Crystal record: Zr4Mo4Si3Ge (Pm)

This crystal was derived from ZrMoSi (Pnma) by replacing 25% of the Si by Ge in an ordered pattern.

How was it computed?
We optimised the atoms and lattice with plane-wave r2SCAN in our DFT code, keeping the symmetry. We then ran the hybrid HSE06 (our DFT code) on the result. For comparison we relaxed it with PBEsol (our DFT code) and the machine-learned potential MACE-MPA-0.

Computing times, on virtual CPUs of a shared AMD EPYC server
Method | k-points | One run
r2SCAN (our DFT code) | 5×9×4 | 2.3 min on 1 CPU
r2SCAN (GPAW) | 5×9×4 | not given
PBEsol (our DFT code) | 5×9×4 | 82 s on 1 CPU
r2SCAN+SOC (our DFT code) | 5×9×4 | 4.8 min on 2 CPUs
HSE06 (our DFT code) | 5×9×4 | 2.7 min on 8 CPUs
MACE-MPA-0 | n/a | under 1 s on 1 CPU
One run is the wall time to compute the 12-atom cell from scratch, at fixed geometry with those k-points, plus any analysis of its bands, orbitals and charges, which differs between methods.

HSE06 tends to make a metal's bands too wide and its moments too large, so a GGA is often nearer to measurement. The density of states is a broadened average over interpolated bands, and can be 20% or more from the value at the Fermi level itself.

Where are the atoms?
The crystal is monoclinic (Pm). Its primitive cell in POSCAR format:
Zr4Mo4Si3Ge
1.0
6.9988 0 0.0136
0 3.534 0
0.0161 0 8.2514
Ge Si Zr Mo
1 3 4 4
Direct
0.7537 0.25 0.3622
0.2448 0.75 0.638
0.7443 0.75 0.8626
0.256 0.25 0.1368
0.5437 0.25 0.67
0.4506 0.75 0.3321
0.9582 0.75 0.1648
0.0439 0.25 0.8323
0.6293 0.25 0.0578
0.3695 0.75 0.9389
0.8731 0.75 0.5639
0.1328 0.25 0.4405

What is known of its stability?
At 0 K, PBEsol finds no imaginary vibration at the zone centre.

What does the calculation predict?
Property | r2SCAN | HSE06 | PBEsol | MACE-MPA-0
Formation energy (eV/atom) | −0.739 | n/a | −0.748 | −0.708
Volume per atom (Å³) | 17.01 | n/a | 16.64 | 17.14
Bulk modulus (GPa) | n/a | n/a | 189 | 186
Density of states within 0.4 eV of E_F (states/eV per atom) | 0.44 | 0.35 | 0.47 | n/a
Shear modulus (GPa) | n/a | n/a | 103 | 103
Debye temperature from elasticity (K) | n/a | n/a | 481 | 481

It has no band gap in r2SCAN, and the states at the Fermi level are mainly Mo d and Zr d. It has none in HSE06 either.